Crystal record: Ti6CoPt (I4/mmm)

This crystal was built from Ti6CoCu (I4/mmm) by replacing Cu by Ag, then replacing Ag by Pt.

The geometry is from PBEsol (our DFT code, 420 eV cutoff) under symmetry constraints. Single-point runs followed with the hybrid HSE06 (our DFT code) and the hybrid HSE03 (our DFT code). Values from the machine-learned potential PET-OMat-S follow a separate relaxation.

Computing times, on virtual CPUs of a shared AMD EPYC server
Method | k-points | One run
PBEsol (our DFT code) | 10×10×10 | 41 s on 1 CPU
r2SCAN (VASP) | 10×10×10 | not given
HSE06 (our DFT code) | 8×8×8 | 58 s on 8 CPUs
HSE03 (our DFT code) | 8×8×8 | 48 s on 8 CPUs
PET-OMat-S | n/a | under 1 s on 1 CPU
One run is the wall time to compute the 8-atom cell from scratch, at fixed geometry with those k-points, plus any analysis of its bands, orbitals and charges, which differs between methods.

The properties listed below are for a state with no moment on Co. HSE06 tends to make a metal's bands too wide and its moments too large, so a GGA is often nearer to measurement. HSE03 tends to make a metal's bands too wide and its moments too large, so a GGA is often nearer to measurement. HSE03 is the screened hybrid HSE with about the range that was first printed for it, which is shorter than HSE06's. The density of states is a broadened average over interpolated bands, and can be 20% or more from the value at the Fermi level itself.

The crystal is tetragonal (I4/mmm). Its primitive cell in JSON:
{"lattice_angstrom": [[0.0, -4.3053, 0.0], [-4.3053, 0.0, 0.0], [2.1527, -2.1527, -6.5438]], "species": ["Ti", "Ti", "Ti", "Ti", "Ti", "Ti", "Co", "Pt"], "fractional": [[0.249, 0.751, 0.5019], [0.751, 0.249, 0.4981], [0.6166, 0.8834, 0.7668], [0.3834, 0.1166, 0.2332], [0.1166, 0.3834, 0.7668], [0.8834, 0.6166, 0.2332], [0.0, 0.0, 0.0], [0.5, 0.5, 0.0]]}

At 0 K, PBEsol finds no imaginary vibration at the zone centre.

Property | Method and value
Formation energy (eV/atom) | PBEsol gives −0.351, PET-OMat-S gives −0.340
Volume per atom (Å³) | PBEsol gives 15.16, PET-OMat-S gives 15.76
Bulk modulus (GPa) | PET-OMat-S gives 132
Density of states at E_F (states/eV per atom) | PBEsol gives 1.20, HSE06 gives 0.83, HSE03 gives 0.92
Highest phonon at Γ (cm⁻¹) | PBEsol gives 284, PET-OMat-S gives 278

It has no band gap in PBEsol, and the states at the Fermi level are mainly Ti d. It has none in HSE06 or HSE03 either. The force field EAM has no result, as it relaxes the crystal to another structure.